Relaxed structures: Li12Nb4PO13

A second P atom was put on O sites at different distances from the first, in P-doped Li6Nb2O7. All runs used one cell of 30 atoms, in which the atoms and the lattice relaxed.

Li12Nb4PO13 (P1), spin-polarized, relaxed in r2SCAN:
30
Lattice="-3.0933 -0.1024 5.4375 4.1366 -5.1659 0.2121 6.547 5.2611 0.3943" pbc="T T T"
Nb 3.302 -3.286 0.499
Nb 4.422 2.051 0.61
Li 1.902 0.623 0.95
O 2.478 -1.34 0.993
Li 6.85 0.891 1.029
O 5.123 -2.779 1.541
O 6.466 2.6 1.704
P 7.7 -1.029 1.753
Li 4.144 -0.743 2.005
O 2.769 -3.83 2.238
O 3.787 1.151 2.221
Li 5.729 4.592 2.231
Li 1.507 -2.423 2.554
Li 2.475 2.506 2.718
Li 4.183 -3.044 3.209
Li 5.442 2.193 3.264
O 4.017 -1.274 3.878
Li 2.256 -4.513 4.003
Li 3.485 0.601 4.061
O 5.361 4.017 4.085
O 1.274 -2.565 4.473
O 2.572 2.698 4.616
Li 0.437 -0.651 4.764
O -0.204 1.338 4.84
Li 5.737 -0.621 4.86
O 5.123 1.389 5.08
O -3.028 -0.074 5.422
Nb 3.112 -1.863 5.463
O 2.184 -0.014 5.535
Nb 4.366 3.332 5.526

Li12Nb4PO13 (P1), spin-polarized, relaxed in PBEsol:
30
Lattice="-3.0981 -0.1109 5.4409 4.1232 -5.1535 0.2093 6.5011 5.2273 0.3537" pbc="T T T"
Nb 3.294 -3.282 0.495
Nb 4.403 2.039 0.596
Li 1.906 0.621 0.94
O 2.469 -1.349 0.985
Li 6.811 0.877 1.007
O 5.098 -2.775 1.526
P 7.662 -1.033 1.733
O 6.407 2.588 1.664
Li 4.15 -0.753 1.981
O 2.747 -3.834 2.226
O 3.756 1.138 2.199
Li 5.705 4.541 2.182
Li 1.516 -2.404 2.542
Li 2.456 2.495 2.684
Li 4.161 -3.055 3.207
Li 5.402 2.156 3.24
O 3.969 -1.283 3.856
Li 2.208 -4.519 3.983
Li 3.429 0.583 4.043
O 5.299 3.977 4.041
O 1.248 -2.578 4.461
O 2.525 2.665 4.583
Li 0.41 -0.668 4.763
O -0.226 1.324 4.831
Li 5.679 -0.646 4.855
O 5.063 1.358 5.056
Nb 3.075 -1.877 5.441
O -3.04 -0.085 5.422
O 2.144 -0.034 5.529
Nb 4.309 3.294 5.484

Li12Nb4PO13 (P1), spin-polarized, relaxed in r2SCAN+rVV10:
30
Lattice="-3.0931 -0.1137 5.4252 4.122 -5.15 0.2145 6.5196 5.2403 0.3666" pbc="T T T"
Nb 3.289 -3.277 0.5
Nb 4.406 2.049 0.604
O 2.468 -1.335 0.993
Li 1.906 0.619 0.951
Li 6.824 0.888 1.004
O 5.1 -2.773 1.535
O 6.434 2.591 1.677
P 7.658 -1.02 1.756
Li 4.135 -0.749 1.994
O 2.752 -3.825 2.234
O 3.76 1.139 2.203
Li 5.714 4.558 2.199
Li 1.506 -2.405 2.547
Li 2.453 2.491 2.696
Li 4.17 -3.052 3.205
Li 5.439 2.156 3.246
O 3.993 -1.28 3.857
Li 2.227 -4.508 3.985
Li 3.45 0.59 4.034
O 5.338 3.988 4.046
O 1.255 -2.571 4.454
O 2.543 2.676 4.582
Li 0.424 -0.655 4.743
Li 5.705 -0.63 4.821
O -0.219 1.32 4.82
O 5.086 1.363 5.043
Nb 3.087 -1.869 5.44
O -3.032 -0.087 5.404
O 2.16 -0.022 5.507
Nb 4.334 3.307 5.479

Li6Nb2PO6 (P1), close pair, relaxed in r2SCAN:
30
Lattice="-2.908 -0.0077 5.4769 4.276 -5.305 0.3377 6.3956 5.11 0.6139" pbc="T T T"
O 0.127 -0.012 0.047
Nb 3.297 -3.392 0.554
Nb 4.344 2.011 0.775
O 2.48 -1.465 1.127
Li 1.804 0.629 1.085
Li 6.699 0.697 1.161
O 5.088 -2.856 1.712
P 7.866 -1.143 1.795
O 6.178 2.4 1.764
Li 4.135 -0.747 2.046
O 3.492 1.072 2.241
Li 5.776 4.172 2.423
Li 2.552 2.538 2.872
Li 2.2 -1.926 2.994
P 8.282 0.633 3.005
Li 4.391 -3.122 3.468
Li 6.19 2.028 3.708
O -0.821 -1.246 3.777
O 3.838 -1.398 3.945
Li 3.616 0.609 4.171
Li 2.716 -4.792 4.528
O 1.442 -2.517 4.667
O 2.687 2.624 4.722
O -0.102 1.472 4.947
Li 0.642 -0.638 4.988
Li 6.402 -0.703 5.164
O 5.251 1.204 5.219
Nb 3.286 -1.903 5.738
O 2.266 -0.063 5.846
Nb 4.551 3.095 5.788

Li6Nb2PO6 (P1), close pair, relaxed in PBEsol:
30
Lattice="-2.9182 -0.0224 5.4806 4.2493 -5.265 0.33 6.3736 5.0843 0.577" pbc="T T T"
O 0.113 -0.014 0.053
Nb 3.278 -3.372 0.567
Nb 4.338 1.99 0.756
O 2.463 -1.442 1.109
Li 1.817 0.616 1.08
Li 6.692 0.702 1.111
O 5.067 -2.828 1.698
O 6.16 2.387 1.733
P 7.832 -1.126 1.76
Li 4.133 -0.764 2.038
O 3.491 1.064 2.226
Li 5.758 4.158 2.384
Li 2.527 2.537 2.834
Li 2.174 -1.91 2.977
P 8.253 0.667 2.963
Li 4.336 -3.134 3.444
Li 6.151 2.016 3.692
O -0.852 -1.247 3.769
O 3.816 -1.394 3.928
Li 3.581 0.611 4.149
Li 2.643 -4.74 4.532
O 1.421 -2.52 4.656
O 2.656 2.594 4.7
O -0.119 1.448 4.942
Li 0.602 -0.648 4.98
Li 6.296 -0.701 5.136
O 5.216 1.186 5.195
Nb 3.24 -1.899 5.709
O 2.234 -0.069 5.818
Nb 4.5 3.078 5.75

Li6Nb2PO6 (P1), close pair, relaxed in r2SCAN+rVV10:
30
Lattice="-2.8957 -0.0066 5.4577 4.2598 -5.2854 0.3365 6.3712 5.0911 0.6142" pbc="T T T"
O 0.121 -0.013 0.048
Nb 3.284 -3.384 0.558
Nb 4.331 2 0.779
O 2.471 -1.449 1.121
Li 1.806 0.61 1.093
Li 6.68 0.694 1.157
O 5.073 -2.853 1.713
P 7.839 -1.138 1.8
O 6.158 2.391 1.764
Li 4.135 -0.746 2.042
O 3.476 1.063 2.243
Li 5.762 4.164 2.419
Li 2.516 2.527 2.855
Li 2.191 -1.904 2.982
P 8.245 0.638 3.009
Li 4.362 -3.127 3.452
Li 6.164 2.022 3.696
O -0.809 -1.237 3.757
O 3.839 -1.392 3.93
Li 3.596 0.611 4.158
Li 2.706 -4.769 4.519
O 1.442 -2.503 4.65
O 2.679 2.616 4.703
O -0.097 1.458 4.93
Li 0.64 -0.627 4.966
Li 6.358 -0.691 5.125
O 5.232 1.194 5.2
Nb 3.279 -1.898 5.718
O 2.262 -0.06 5.826
Nb 4.531 3.089 5.765

Li6Nb2PO6 (P1), middle pair, spin-polarized, relaxed in r2SCAN:
30
Lattice="-2.9553 -0.1084 5.4196 4.3173 -5.2355 0.4235 6.9712 5.4424 0.7961" pbc="T T T"
Nb 3.394 -3.27 0.578
O 5.882 0.245 0.722
O 2.56 -1.375 1.04
Li 1.673 0.687 0.989
Nb 4.93 2.025 1.015
O 5.199 -2.602 1.586
Li 7.501 0.985 1.632
P 8.141 -1.137 2.135
Li 4.288 -0.566 2.245
O 7.006 2.73 2.186
O 2.871 -3.879 2.32
Li 1.628 -2.45 2.64
Li 6.026 4.802 2.596
O 4.418 1.317 2.743
Li 4.273 -2.797 3.192
Li 2.959 2.473 3.295
Li 5.949 2.28 3.694
Li 2.451 -4.537 4.138
O 4.03 -1.172 4.088
O 5.819 4.099 4.443
O 1.493 -2.633 4.539
Li 4.133 0.665 4.537
Li 0.518 -1.015 4.631
P 0.424 1.292 4.739
O 3.219 2.858 5.114
O -2.908 -0.082 5.41
Li 6.704 -0.535 5.635
O 5.787 1.49 5.595
Nb 3.563 -1.791 5.822
Nb 4.968 3.457 6.001

Li6Nb2PO6 (P1), middle pair, spin-polarized, relaxed in PBEsol:
30
Lattice="-2.9301 -0.1153 5.4228 4.268 -5.2309 0.4236 6.8439 5.3947 0.7516" pbc="T T T"
Nb 3.373 -3.289 0.592
O 5.747 0.193 0.71
O 2.547 -1.384 1.049
Li 1.703 0.672 0.997
Nb 4.839 2.017 1.002
O 5.153 -2.661 1.608
Li 7.384 0.955 1.602
P 8.01 -1.157 2.121
O 6.842 2.697 2.129
Li 4.292 -0.576 2.219
O 2.791 -3.889 2.306
Li 5.94 4.729 2.545
Li 1.593 -2.423 2.643
O 4.283 1.293 2.707
Li 4.184 -2.804 3.18
Li 2.805 2.446 3.234
Li 5.798 2.233 3.652
Li 2.415 -4.564 4.134
O 4.004 -1.178 4.074
O 5.732 4.055 4.406
Li 3.968 0.657 4.512
O 1.537 -2.612 4.579
Li 0.55 -1.012 4.704
P 0.404 1.276 4.688
O 3.14 2.809 5.06
O -2.88 -0.087 5.405
O 5.677 1.454 5.547
Li 6.531 -0.589 5.572
Nb 3.486 -1.834 5.778
Nb 4.87 3.409 5.948

Li6Nb2PO6 (P1), middle pair, spin-polarized, relaxed in r2SCAN+rVV10:
30
Lattice="-2.9314 -0.1209 5.4098 4.2779 -5.2347 0.4323 6.8696 5.4057 0.7567" pbc="T T T"
Nb 3.377 -3.284 0.594
O 5.78 0.207 0.714
Li 1.701 0.664 1.007
Nb 4.856 2.018 1.008
O 2.547 -1.374 1.056
O 5.163 -2.652 1.611
Li 7.411 0.955 1.605
P 8.032 -1.155 2.142
O 6.88 2.692 2.138
Li 4.278 -0.58 2.231
O 2.806 -3.886 2.313
Li 1.594 -2.43 2.645
Li 5.96 4.747 2.555
O 4.304 1.29 2.712
Li 4.203 -2.803 3.181
Li 2.818 2.436 3.247
Li 5.841 2.225 3.655
Li 2.421 -4.564 4.127
O 4.022 -1.178 4.074
O 5.764 4.052 4.401
Li 4.013 0.656 4.508
O 1.529 -2.616 4.564
Li 0.548 -1.015 4.672
P 0.417 1.275 4.679
O 3.159 2.817 5.057
O -2.878 -0.093 5.391
O 5.703 1.444 5.538
Li 6.569 -0.58 5.558
Nb 3.505 -1.828 5.783
Nb 4.893 3.413 5.941

Li6Nb2PO6 (P1), far pair, relaxed in r2SCAN:
30
Lattice="-3.6086 -0.3129 6.1504 4.2051 -5.1245 0.0778 6.6728 5.2194 -0.2944" pbc="T T T"
O 0.076 -0.073 0.24
Nb 4.45 2.009 0.337
Nb 3.593 -3.233 0.586
Li 6.907 0.88 0.61
Li 2.014 0.521 0.762
O 2.456 -1.537 0.917
O 6.374 2.597 1.099
P 7.804 -1.041 1.302
O 5.154 -2.595 1.442
Li 5.905 4.504 1.505
O 3.713 1.078 1.873
Li 4.006 -0.807 2.112
O 2.965 -3.958 2.302
Li 1.538 -2.606 2.347
Li 2.518 2.514 2.574
Li 5.347 2.32 2.919
Li 4.219 -3.139 3.501
Li 2.119 -4.791 3.83
O 3.705 -1.319 4.055
O 4.719 3.749 4.06
Li 2.985 0.499 4.346
P 0.699 -2.982 4.519
O 2.149 2.455 4.583
Li 5.318 -0.671 5.034
Li 0.006 -0.75 5.181
O -0.645 1.115 5.22
O 4.621 1.237 5.437
Nb 3.799 3.031 5.472
Nb 2.793 -2.012 5.58
O 1.806 -0.139 5.763

Li6Nb2PO6 (P1), far pair, relaxed in PBEsol:
30
Lattice="-3.6291 -0.3208 6.1638 4.1984 -5.1381 0.066 6.563 5.1497 -0.3919" pbc="T T T"
O 0.062 -0.072 0.217
Nb 4.407 1.984 0.234
Nb 3.565 -3.271 0.539
Li 6.826 0.826 0.604
Li 1.978 0.583 0.728
O 2.462 -1.524 0.864
O 6.306 2.56 1.022
P 7.761 -1.099 1.191
O 5.156 -2.617 1.357
Li 5.851 4.444 1.426
O 3.698 1.071 1.811
Li 3.999 -0.811 2.028
O 2.967 -3.961 2.282
Li 1.641 -2.532 2.403
Li 2.514 2.5 2.535
Li 5.17 2.223 2.811
Li 4.218 -3.161 3.502
Li 2.094 -4.828 3.8
O 3.562 -1.377 3.98
O 4.541 3.636 3.954
Li 2.863 0.421 4.33
P 0.617 -3.06 4.472
O 1.989 2.345 4.548
Li 5.19 -0.762 4.982
Li -0.118 -0.85 5.222
O -0.74 1.076 5.191
O 4.488 1.14 5.381
Nb 3.679 2.945 5.425
Nb 2.671 -2.071 5.529
O 1.698 -0.224 5.757

Li6Nb2PO6 (P1), far pair, relaxed in r2SCAN+rVV10:
30
Lattice="-3.5901 -0.2992 6.1053 4.2031 -5.1249 0.0773 6.62 5.1791 -0.2936" pbc="T T T"
O 0.079 -0.071 0.24
Nb 4.426 2.002 0.316
Nb 3.586 -3.249 0.567
Li 6.86 0.852 0.615
Li 2.007 0.53 0.786
O 2.46 -1.526 0.894
O 6.343 2.57 1.095
P 7.778 -1.056 1.284
O 5.154 -2.604 1.419
Li 5.877 4.46 1.533
O 3.706 1.078 1.886
Li 4.022 -0.808 2.074
O 2.967 -3.951 2.294
Li 1.574 -2.574 2.339
Li 2.509 2.51 2.565
Li 5.271 2.233 2.901
Li 4.239 -3.135 3.471
Li 2.132 -4.776 3.821
O 3.681 -1.331 4.001
O 4.674 3.71 4.006
Li 2.962 0.477 4.285
P 0.688 -2.981 4.461
O 2.098 2.433 4.555
Li 5.291 -0.695 4.977
Li -0.026 -0.77 5.166
O -0.67 1.104 5.192
O 4.585 1.21 5.389
Nb 3.771 3.008 5.438
Nb 2.772 -2.02 5.535
O 1.781 -0.154 5.726
